Relaxed structures: InAlPAs

Biaxial strain was applied to InAlPAs in the (001) plane. Positive strain is tensile. Indices refer to the conventional cell of the ordered crystal (Pmm2). On the tetragonal axes of the simpler crystal in which P and As aren't told apart, (001) is of the type {001}. The atoms and the rest of the lattice relaxed, so that the only stress is the imposed one.

InAlPAs (Pmm2), -3% biaxial strain in the (001) plane, relaxed in PBE (GPAW):
{"group": "Pmm2", "cell": {"a": 3.982, "b": 4.01, "c": 6.018}, "sites": [["Al", "1c", 0.5, 0, 0.2419], ["As", "1d", 0.5, 0.5, 0.4785], ["In", "1b", 0, 0.5, 0.7589], ["P", "1a", 0, 0, 0.0207]]}

InAlPAs (Pmm2), -1.5% biaxial strain in the (001) plane, relaxed in PBE (GPAW):
{"group": "Pmm2", "cell": {"a": 4.044, "b": 4.072, "c": 5.931}, "sites": [["Al", "1c", 0.5, 0, 0.2418], ["As", "1d", 0.5, 0.5, 0.4782], ["In", "1b", 0, 0.5, 0.759], ["P", "1a", 0, 0, 0.021]]}

InAlPAs (Pmm2), +1.5% biaxial strain in the (001) plane, relaxed in PBE (GPAW):
{"group": "Pmm2", "cell": {"a": 4.167, "b": 4.196, "c": 5.751}, "sites": [["Al", "1c", 0.5, 0, 0.2415], ["As", "1d", 0.5, 0.5, 0.4773], ["In", "1b", 0, 0.5, 0.7593], ["P", "1a", 0, 0, 0.0219]]}

InAlPAs (Pmm2), +3% biaxial strain in the (001) plane, relaxed in PBE (GPAW):
{"group": "Pmm2", "cell": {"a": 4.229, "b": 4.258, "c": 5.657}, "sites": [["Al", "1c", 0.5, 0, 0.2414], ["As", "1d", 0.5, 0.5, 0.4768], ["In", "1b", 0, 0.5, 0.7595], ["P", "1a", 0, 0, 0.0224]]}

InAlPAs (Pmm2), +3% biaxial strain in the (001) plane, other dimensions held, relaxed in PBE (GPAW):
{"group": "Pmm2", "cell": {"a": 4.229, "b": 4.258, "c": 5.842}, "sites": [["Al", "1c", 0.5, 0, 0.2416], ["As", "1d", 0.5, 0.5, 0.4778], ["In", "1b", 0, 0.5, 0.7591], ["P", "1a", 0, 0, 0.0215]]}
